Relaxed structures: WMoS4

The amount of V in WMoS4 was varied, by putting it in place of one W atom in cells of 36 and 24 atoms. In each cell the atoms and the lattice relaxed.

WMoS4 (Amm2), relaxed in r2SCAN+D3(BJ):
{"group": "Amm2", "cell": {"a": 3.176, "b": 12.545, "c": 5.482}, "sites": [["Mo", "2b", 0.5, 0, 0.4971], ["S", "4d", 0, 0.1241, 0.3312], ["S", "4e", 0.5, 0.1239, 0.8322], ["W", "2a", 0, 0, 0.9993]]}

WMoS4 (Amm2), relaxed in rVV10:
{"group": "Amm2", "cell": {"a": 3.223, "b": 12.576, "c": 5.562}, "sites": [["Mo", "2b", 0.5, 0, 0.497], ["S", "4d", 0, 0.1256, 0.3313], ["S", "4e", 0.5, 0.1255, 0.8321], ["W", "2a", 0, 0, 0.9993]]}

V substituting for W in WMoS4 (Amm2), 16.7% V, relaxed in r2SCAN+D3(BJ):
36
Lattice="6.3663 0 -5.4913 -6.3671 6.1634 -2.7466 6.3671 6.1634 2.7466" pbc="T T T"
V -0.005 6.163 -8.23
S 1.559 4.65 -7.334
S 1.559 7.677 -7.334
Mo -1.602 6.163 -5.475
Mo 1.596 6.163 -5.477
Mo 4.78 6.163 -5.476
S 4.801 1.513 -4.586
S -0.001 4.617 -4.571
S 3.189 4.612 -4.569
S 6.372 4.613 -4.566
S -0.001 7.71 -4.571
S 3.189 7.715 -4.569
S 6.372 7.714 -4.566
S 4.801 10.814 -4.586
W -3.185 6.163 -2.737
W 0.003 6.163 -2.745
W 3.188 6.163 -2.744
W 6.368 6.163 -2.742
W 9.548 6.163 -2.737
S -0.005 1.516 -1.777
S 3.174 1.547 -1.816
S -1.59 4.616 -1.825
S 1.595 4.616 -1.828
S 4.778 4.615 -1.825
S 7.955 4.617 -1.821
S -1.59 7.711 -1.825
S 1.595 7.711 -1.828
S 4.778 7.712 -1.825
S 7.955 7.71 -1.821
S -0.005 10.811 -1.777
S 3.174 10.78 -1.816
Mo 1.598 6.163 0.015
Mo 4.777 6.163 0.016
Mo 7.95 6.163 0.018
S 3.187 4.613 0.93
S 3.187 7.713 0.93

V substituting for W in WMoS4 (Amm2), 16.7% V, relaxed in rVV10:
36
Lattice="6.4614 0 -5.5724 -6.4625 6.1947 -2.7875 6.4625 6.1947 2.7875" pbc="T T T"
V -0.005 6.195 -8.352
S 1.582 4.659 -7.441
S 1.582 7.731 -7.441
Mo -1.626 6.195 -5.556
Mo 1.62 6.195 -5.558
Mo 4.852 6.195 -5.557
S 4.872 1.536 -4.654
S 4.872 10.854 -4.654
S -0.001 4.626 -4.639
S 3.236 4.621 -4.636
S 6.467 4.621 -4.634
S -0.001 7.763 -4.639
S 3.236 7.769 -4.636
S 6.467 7.768 -4.634
W -3.234 6.195 -2.777
W 0.002 6.195 -2.786
W 3.236 6.195 -2.785
W 6.463 6.195 -2.784
W 9.692 6.195 -2.777
S -1.614 4.625 -1.852
S 1.619 4.624 -1.855
S 4.85 4.623 -1.852
S -1.614 7.765 -1.852
S 1.619 7.765 -1.855
S 4.85 7.766 -1.852
S -0.005 1.538 -1.804
S 3.221 1.569 -1.843
S 8.074 4.625 -1.847
S 8.074 7.764 -1.847
S 3.221 10.82 -1.843
S -0.005 10.851 -1.804
Mo 1.622 6.195 0.016
Mo 4.85 6.195 0.016
Mo 8.068 6.195 0.019
S 3.235 4.622 0.943
S 3.235 7.767 0.943

V substituting for W in WMoS4 (Amm2), 25% V, relaxed in r2SCAN+D3(BJ):
24
Lattice="-3.1845 -6.1345 -2.7478 3.1845 -6.1345 2.7478 -6.3683 0 5.4949" pbc="T T T"
V -3.184 -6.134 -2.742
Mo -4.783 -6.134 0.015
Mo -1.583 -6.134 0.015
S -1.562 -10.757 0.904
S -3.183 -7.68 0.92
S 0.007 -7.68 0.929
S -3.183 -4.589 0.92
S 0.007 -4.589 0.929
S -1.562 -1.512 0.904
W -3.185 -6.134 2.747
W -6.369 -6.134 2.756
W 0.001 -6.134 2.756
S -3.191 -10.724 3.675
S -4.776 -7.68 3.669
S -1.595 -7.679 3.67
S -7.989 -7.647 3.651
S -7.989 -4.622 3.651
S -4.776 -4.589 3.669
S -1.595 -4.59 3.67
S -3.191 -1.545 3.675
Mo -4.771 -6.134 5.509
Mo -1.598 -6.134 5.51
S -3.185 -7.65 6.465
S -3.185 -4.619 6.465

V substituting for W in WMoS4 (Amm2), 25% V, relaxed in rVV10:
24
Lattice="-3.2315 -6.1692 -2.7886 3.2315 -6.1692 2.7886 -6.4638 0 5.5782" pbc="T T T"
V -3.231 -6.169 -2.783
Mo -4.855 -6.169 0.016
Mo -1.607 -6.169 0.015
S -1.585 -10.805 0.919
S -3.23 -7.737 0.934
S 0.007 -7.737 0.942
S -3.23 -4.601 0.934
S 0.007 -4.601 0.942
S -1.585 -1.534 0.919
W -6.465 -6.169 2.798
W -3.233 -6.169 2.788
W 0.001 -6.169 2.797
S -3.239 -10.771 3.731
S -8.108 -7.704 3.707
S -4.847 -7.737 3.726
S -1.619 -7.736 3.726
S -8.108 -4.634 3.707
S -4.847 -4.601 3.726
S -1.619 -4.602 3.726
S -3.239 -1.567 3.731
Mo -4.843 -6.169 5.593
Mo -1.624 -6.169 5.593
S -3.234 -7.707 6.562
S -3.234 -4.632 6.562
